Computed properties of Ta5VCrGa (Pmm2)

This crystal was derived from V6CrGa (Pm-3) by replacing 83.3% of the V by Ta in an ordered pattern.

r2SCAN: meta-GGA DFT, gave the structure
PBEsol: plane-wave DFT, relaxed for itself
MACE-MPA-0: machine-learned potential, relaxed for itself

Computing times, on virtual CPUs of a shared AMD EPYC server
Method | k-points | One run
r2SCAN | 9×9×9 | 5.8 min on 4 CPUs
PBEsol | 9×9×9 | 2.5 min on 4 CPUs
MACE-MPA-0 | n/a | under 1 s on 1 CPU
One run is the wall time to compute the 8-atom cell from scratch, at fixed geometry with those k-points, plus any analysis of its bands, orbitals and charges, which differs between methods.

r2SCAN tends to overstate a metal's moments. The density of states is a broadened average over interpolated bands, and can be 20% or more from the value at the Fermi level itself. The spins were started parallel, and another order may lie lower.

data_Ta5VCrGa
_symmetry_space_group_name_H-M 'Pmm2'
_symmetry_Int_Tables_number 25
_cell_length_a 5.113
_cell_length_b 5.125
_cell_length_c 5.054
_cell_angle_alpha 90
_cell_angle_beta 90
_cell_angle_gamma 90
loop_
_atom_site_label
_atom_site_fract_x
_atom_site_fract_y
_atom_site_fract_z
Ta1 0 0.2463 0.4998
Ta2 0.2467 0.5 0.0002
Ta3 0.5 0 0.7554
V1 0.5 0 0.2443
Cr1 0 0 0.002
Ga1 0.5 0.5 0.4981

Formation energy (eV/atom): PBEsol gives −0.032, MACE-MPA-0 gives −0.022
Spin moment per atom (μB): PBEsol gives 0.07
Volume per atom (Å³): PBEsol gives 16.01, MACE-MPA-0 gives 16.39
Bulk modulus (GPa): PBEsol gives 197, MACE-MPA-0 gives 149
Density of states within 0.4 eV of E_F (states/eV per atom): PBEsol gives 0.87
Shear modulus (GPa): PBEsol gives 90, MACE-MPA-0 gives 59
Debye temperature from elasticity (K): PBEsol gives 334, MACE-MPA-0 gives 274

The hybrid HSE06 in a DFT program has no result, as its electronic state failed the program's own checks.

At 0 K, PBEsol finds no imaginary vibration at the zone centre. Its r2SCAN energy of mixing from V6CrGa and Ta6CrGa in the Pm-3 structure is +18 meV/atom.